Crystal record: MgAl2SnO6 (P-3m1)

This crystal was derived from ZnAl2SnO6 (P-3m1; itself made from InGaO3 by substitution) by replacing Zn by Mg.

How was it computed?
Structure relaxed by PBE+D3(BJ) in the program VASP.

Computing times, on virtual CPUs of a shared server
Method | k-points | One run
PBE+D3(BJ) (VASP) | 13×13×3 | 3.1 min on 2 CPUs
One run is the wall time to compute the 10-atom cell from scratch, at fixed geometry with those k-points, plus any analysis of its bands, orbitals and charges, which differs between methods.

Where are the atoms?
The crystal is trigonal, P-3m1 (No. 164), with a = 3.100 Å, c = 13.540 Å. Its sites are O 2d (2/3, 1/3, 0.4216), 2d (2/3, 1/3, 0.0811), 2c (0, 0, 0.2471); Al 2d (2/3, 1/3, 0.2070); Mg 1a (0, 0, 0); Sn 1b (0, 0, 1/2). Mg has 6 O at 2.10 Å; Al has 4 O at 1.70 to 1.87 Å; Sn has 6 O at 2.08 Å.

What does the calculation predict?
Band gap (eV): PBE+D3(BJ) gives 0.07
Formation energy (eV/atom): PBE+D3(BJ) gives −2.477
Volume per atom (Å³): PBE+D3(BJ) gives 11.27

The PBE+D3(BJ) gap is so narrow that the bands may be crossed or inverted.